Hg3ZnS4 (R3m)

Hg3ZnS4 was modelled from Hg3ZnTe4 (R3m; itself made from HgTe by substitution) by replacing Te by S.

How was it computed?
Our DFT code relaxed the cell in r2SCAN, with our DFT code's soft PAW datasets, plane waves to 500 eV, Gaussian smearing of 0.02 eV. A copy was also relaxed with the hybrid HSE06 (our DFT code) and PBEsol (our DFT code).

Computing times, on virtual CPUs of a shared AMD EPYC server
Method | k-points | One run
r2SCAN (our DFT code) | 8×8×8 | 2 min on 1 CPU
PBEsol (our DFT code) | 8×8×8 | 71 s on 1 CPU
TPSS (VASP) | 8×8×8 | not given
HSE06 (our DFT code) | 4×4×4 | 67 s on 2 CPUs
HISS (our DFT code) | 4×4×4 | 71 s on 2 CPUs
One run is the wall time to compute the 8-atom cell from scratch, at fixed geometry with those k-points, plus any analysis of its bands, orbitals and charges, which differs between methods. Semilocal runs correct the energies, forces and stresses of HSE06 (our DFT code) and HISS (our DFT code) for a coarse k-mesh, and a single run's time leaves them out.

Spin-orbit coupling is left out of the properties listed below, though the crystal holds Hg. The formation energy's elemental references include the S8 molecule. The HSE06 k-mesh is coarse, which can put its gap about 0.1 eV off.

Where are the atoms?
The crystal is trigonal (R3m). Its primitive cell in POSCAR format:
Hg3ZnS4
1.0
-2.0387 3.5311 0
2.0387 3.5311 0
-2.0387 -1.177 -13.5115
Zn S Hg
1 4 3
Direct
0.2502 0.4996 0.2493
0.9328 0.1343 0.2015
0.193 0.6139 0.4209
0.4401 0.1199 0.6798
0.6867 0.6265 0.9398
0.9956 0.0089 0.0133
0.5024 0.9952 0.4927
0.7491 0.5017 0.7526

Zn has 4 S at 2.32 to 2.44 Å; Hg has 4 S at 2.53 to 2.55 Å.

What does the calculation predict?
Property | r2SCAN | HSE06 | PBEsol
Band gap (eV) | 0.20 | 0.80 | 0.00
Formation energy (eV/atom) | −0.391 | −0.406 | −0.330
Volume per atom (Å³) | 24.32 | 24.41 | 23.74
Bulk modulus (GPa) | n/a | n/a | 63
Harmonic-mean electron mass (m_e) | n/a | 0.084 | n/a
Harmonic-mean hole mass (m_e) | n/a | 0.22 | n/a

The r2SCAN gap is so narrow that the bands may be crossed or inverted. The hybrid HISS in our DFT code disagrees on the band gap, giving 1.25 eV.

What is known of its stability?
At 0 K, r2SCAN finds no imaginary vibration at the zone centre.